Crystal record: TaNb5CN2 (Cm)

This crystal was derived from Ta6CN2 (P-31m; itself made from Ta2N by substitution) by replacing 83.3% of the Ta by Nb in an ordered pattern.

The geometry is from r2SCAN (VASP, 520 eV cutoff) under symmetry constraints. Values from PBE (VASP) and the machine-learned potential PET-OMat-S follow a separate relaxation.

Computing times, on virtual CPUs of a shared server
Method | k-points | One run
r2SCAN (VASP) | 8×8×7 | 3.7 min on 8 CPUs
PBE (VASP) | 8×8×7 | 4 min on 2 CPUs
PET-OMat-S | n/a | under 1 s on 1 CPU
One run is the wall time to compute the 9-atom cell from scratch, at fixed geometry with those k-points, plus any analysis of its bands, orbitals and charges, which differs between methods.

The density of states is a broadened average over interpolated bands, and can be 20% or more from the value at the Fermi level itself. The formation energy's elemental references include diamond-cubic C.

Monoclinic, Cm (No. 8), with a = 5.344 Å, b = 9.236 Å, c = 4.966 Å, β = 90.1°
C 2a (0.001, 0, 0.000)
N 4b (0.499, 0.165, 0.499)
Nb 4b (0.167, 0.168, 0.750), 2a (0.664, 0, 0.753), 4b (0.333, 0.333, 0.250)
Ta 2a (0.335, 0, 0.249)

At 0 K, PET-OMat-S finds no imaginary vibration in a supercell of 72 atoms.

Method | Formation energy (eV/atom) | Volume per atom (Å³) | Bulk modulus (GPa) | Density of states within 0.4 eV of E_F (states/eV per atom)
r2SCAN | −0.937 | 13.62 | n/a | 0.34
PBE | −0.837 | 13.70 | n/a | 0.38
PET-OMat-S | −0.756 | 13.91 | 238 | n/a

It has no band gap in r2SCAN, and the states at the Fermi level are mainly Nb d.